Relaxed structures: YGaN2

A uniaxial stress strained YGaN2 along [001]. Positive strain is tensile. Indices refer to the conventional cell of the ordered crystal (P-4m2). The atoms and the rest of the lattice relaxed, so that the only stress is the imposed one.

YGaN2 (P-4m2), -1.5% uniaxial strain along [001], relaxed in PBE (VASP):
{"group": "P-4m2", "cell": {"a": 3.521, "c": 4.809}, "sites": [["Ga", "1c", 0.5, 0.5, 0.5], ["N", "2g", 0, 0.5, 0.2845], ["Y", "1a", 0, 0, 0]]}

YGaN2 (P-4m2), -0.75% uniaxial strain along [001], relaxed in PBE (VASP):
{"group": "P-4m2", "cell": {"a": 3.511, "c": 4.846}, "sites": [["Ga", "1c", 0.5, 0.5, 0.5], ["N", "2g", 0, 0.5, 0.2841], ["Y", "1a", 0, 0, 0]]}

YGaN2 (P-4m2), +0.75% uniaxial strain along [001], relaxed in PBE (VASP):
{"group": "P-4m2", "cell": {"a": 3.49, "c": 4.919}, "sites": [["Ga", "1c", 0.5, 0.5, 0.5], ["N", "2g", 0, 0.5, 0.2833], ["Y", "1a", 0, 0, 0]]}

YGaN2 (P-4m2), +1.5% uniaxial strain along [001], relaxed in PBE (VASP):
{"group": "P-4m2", "cell": {"a": 3.48, "c": 4.955}, "sites": [["Ga", "1c", 0.5, 0.5, 0.5], ["N", "2g", 0, 0.5, 0.283], ["Y", "1a", 0, 0, 0]]}

YGaN2 (P-4m2), +1.5% uniaxial strain along [001], other dimensions held, relaxed in PBE (VASP):
{"group": "P-4m2", "cell": {"a": 3.5, "c": 4.955}, "sites": [["Ga", "1c", 0.5, 0.5, 0.5], ["N", "2g", 0, 0.5, 0.2826], ["Y", "1a", 0, 0, 0]]}
